Relaxed structures: Au3Ag12In

One point defect at a time was put into Au3Ag12In: In-on-Ag antisite (site 4 of 5); Kr interstitial. The perfect cell has 32 atoms. Its lattice was held, and the atoms relaxed.

A neutral In-on-Ag antisite (site 4 of 5) in Au3Ag12In (P4/mmm), 32-atom cell, relaxed in r2SCAN:
32
Lattice="4.1436 4.1436 0 4.1436 -4.1436 0 0 -4.1436 -16.3742" pbc="T T T"
In 4.144 -6.215 -14.354
Ag 2.072 -4.144 -14.355
Ag 6.215 -4.144 -14.355
Ag 4.144 -2.072 -14.353
Ag 4.144 -4.114 -12.289
Au 2.061 -2.072 -12.304
Au 6.226 -2.072 -12.304
Ag 4.144 -0.029 -12.289
Ag 4.144 -6.215 -10.259
Ag 2.072 -4.144 -10.272
Ag 6.215 -4.144 -10.272
Ag 4.144 -2.072 -10.264
Ag 4.144 -4.141 -8.171
In 2.07 -2.072 -8.171
In 6.217 -2.072 -8.171
Ag 4.144 -0.002 -8.171
Ag 4.144 -2.072 -6.077
Ag 2.072 0 -6.074
Ag 6.215 0 -6.074
Ag 4.144 2.072 -6.08
Ag 4.144 -4.143 -4.062
Au 2.071 -2.072 -4.056
Au 6.216 -2.072 -4.056
Ag 4.144 0 -4.062
Ag 4.144 -2.072 -2.055
Ag 4.144 2.072 -2.056
Ag 2.072 0 -2.046
Ag 6.215 0 -2.046
Au 2.083 -2.072 -0.029
Au 6.205 -2.072 -0.029
Ag 4.144 0.031 -0.04
Ag 4.144 4.113 -0.04

A neutral In-on-Ag antisite (site 4 of 5) in Au3Ag12In (P4/mmm), 32-atom cell, relaxed in PBEsol:
32
Lattice="4.0958 4.0958 0 4.0958 -4.0958 0 0 -4.0958 -16.1749" pbc="T T T"
In 4.096 -6.144 -14.18
Ag 2.048 -4.096 -14.181
Ag 6.144 -4.096 -14.181
Ag 4.096 -2.048 -14.18
Au 2.044 -2.048 -12.156
Au 6.148 -2.048 -12.156
Ag 4.096 -4.071 -12.139
Ag 4.096 -0.025 -12.139
Ag 4.096 -6.144 -10.135
Ag 2.048 -4.096 -10.145
Ag 6.144 -4.096 -10.145
Ag 4.096 -2.048 -10.133
Ag 4.096 -4.095 -8.071
In 2.047 -2.048 -8.071
In 6.145 -2.048 -8.071
Ag 4.096 -0.001 -8.071
Ag 4.096 -2.048 -6.005
Ag 2.048 0 -6
Ag 6.144 0 -6
Ag 4.096 2.048 -6.006
Ag 4.096 -4.095 -4.015
Au 2.048 -2.048 -4.004
Au 6.144 -2.048 -4.004
Ag 4.096 -0.001 -4.015
Ag 4.096 -2.048 -2.029
Ag 2.048 0 -2.022
Ag 6.144 0 -2.022
Ag 4.096 2.048 -2.034
Au 2.053 -2.048 -0.032
Au 6.139 -2.048 -0.032
Ag 4.096 0.026 -0.039
Ag 4.096 4.07 -0.039

A neutral Kr interstitial in Au3Ag12In (P4/mmm), 32-atom cell, relaxed in r2SCAN:
33
Lattice="4.1436 4.1436 0 4.1436 -4.1436 0 0 -4.1436 -16.3742" pbc="T T T"
Ag 4.056 -6.207 -14.625
Ag 2.053 -4.206 -14.625
Ag 6.199 -4.065 -14.625
Ag 4.197 -2.065 -14.625
Au 2.055 -2.064 -12.977
Ag 4.126 -4.137 -12.726
Ag 4.126 0.008 -12.724
Au 6.197 -2.064 -12.545
Ag 3.649 -5.341 -10.316
Ag 7.064 -3.661 -10.314
Ag 4.6 -2.932 -10.317
Ag 5.33 -0.469 -10.315
Kr 2.053 -2.065 -10.21
In 6.198 -2.064 -8.029
Ag 4.127 -4.136 -7.825
Ag 4.125 0.008 -7.824
In 2.055 -2.064 -7.417
Ag 4.226 -2.067 -5.836
Ag 6.195 -0.092 -5.836
Ag 2.057 0.107 -5.836
Ag 4.027 2.083 -5.836
Au 2.055 -2.064 -3.985
Ag 4.126 -4.136 -3.934
Au 6.198 -2.064 -3.864
Ag 4.126 0.008 -3.934
Ag 4.116 -2.064 -2.034
Ag 2.055 -0.003 -2.034
Ag 6.198 0.018 -2.034
Ag 4.137 2.08 -2.034
Au 2.055 -2.064 -0.176
Ag 4.126 -4.136 -0.147
Au 6.198 -2.064 -0.117
Ag 4.126 0.008 -0.146

A neutral Kr interstitial in Au3Ag12In (P4/mmm), 32-atom cell, relaxed in PBEsol:
33
Lattice="4.0958 4.0958 0 4.0958 -4.0958 0 0 -4.0958 -16.1749" pbc="T T T"
Ag 4.015 -6.135 -14.441
Ag 2.029 -4.151 -14.441
Ag 6.127 -4.025 -14.44
Ag 4.141 -2.041 -14.441
Au 2.029 -2.04 -12.782
Ag 4.078 -4.087 -12.565
Ag 4.078 0.007 -12.566
Au 6.127 -2.04 -12.392
Ag 3.633 -5.302 -10.193
Ag 6.961 -3.641 -10.193
Ag 4.526 -2.875 -10.191
Ag 5.293 -0.439 -10.193
Kr 2.032 -2.04 -10.089
In 6.126 -2.041 -7.936
Ag 4.079 -4.089 -7.738
Ag 4.079 0.007 -7.739
In 2.031 -2.041 -7.361
Ag 4.17 -2.044 -5.771
Ag 6.123 -0.084 -5.771
Ag 2.034 0.099 -5.771
Ag 3.987 2.059 -5.771
Ag 4.078 -4.088 -3.889
Au 2.03 -2.04 -3.93
Ag 4.078 0.008 -3.888
Au 6.126 -2.04 -3.822
Ag 4.07 -2.04 -2.007
Ag 2.031 -0.001 -2.007
Ag 6.126 0.016 -2.007
Ag 4.087 2.056 -2.007
Au 2.03 -2.04 -0.167
Ag 4.078 -4.088 -0.141
Au 6.126 -2.04 -0.111
Ag 4.078 0.008 -0.141
